Relaxed structures: VCo4Ni3Si4

The amount of Cu in VCo4Ni3Si4 was varied, by putting it in place of one Co atom (site 4 of 4) in cells of 24 and 12 atoms. In each cell the atoms and the lattice relaxed.

Cu substituting for Co (site 4 of 4) in VCo4Ni3Si4 (Pm), 12.5% Cu, relaxed in PBEsol:
24
Lattice="4.9325 3.6618 -0.0863 -4.9325 3.6618 0.0863 -0.1162 -3.6618 7.1962" pbc="T T T"
Ni -0.797 5.493 0.447
Ni -0.793 1.831 0.476
Si 1.497 1.831 0.744
Si 1.459 5.493 0.823
Co 2.673 3.653 1.527
Co -2.26 3.67 1.613
Co 0.229 -0.025 2.054
Co 0.229 3.687 2.054
Si 3.977 1.831 2.624
Si -0.882 1.831 2.708
Ni -3.183 1.831 3.141
Ni 1.622 1.831 3.083
V -1.682 0.01 4.15
V -1.682 3.651 4.15
Si 0.808 -0.088 4.322
Si 0.808 3.75 4.322
Co -0.413 1.831 5.112
Co -0.509 -1.831 5.23
Cu 2.013 1.831 5.523
Co -2.81 1.831 5.62
Si 3.31 -0.018 6.512
Si -1.623 0.018 6.598
Ni 0.774 0.015 6.717
Ni -4.158 -0.015 6.804

Cu substituting for Co (site 4 of 4) in VCo4Ni3Si4 (Pm), 25% Cu, spin-polarized, relaxed in PBEsol:
12
Lattice="0 -3.6743 0 4.935 0 0.0235 0.045 0 7.2402" pbc="T T T"
Ni 4.231 -1.837 0.468
Si 1.526 -1.837 0.88
Co 2.723 0 1.567
Co 0.27 0 2.081
Si 4.017 -1.837 2.712
Ni 1.697 -1.837 3.145
V 3.313 0 4.165
Si 0.861 0 4.346
Co 4.56 -1.837 5.21
Cu 2.127 -1.837 5.594
Si 3.543 0 6.616
Ni 1.012 0 6.798
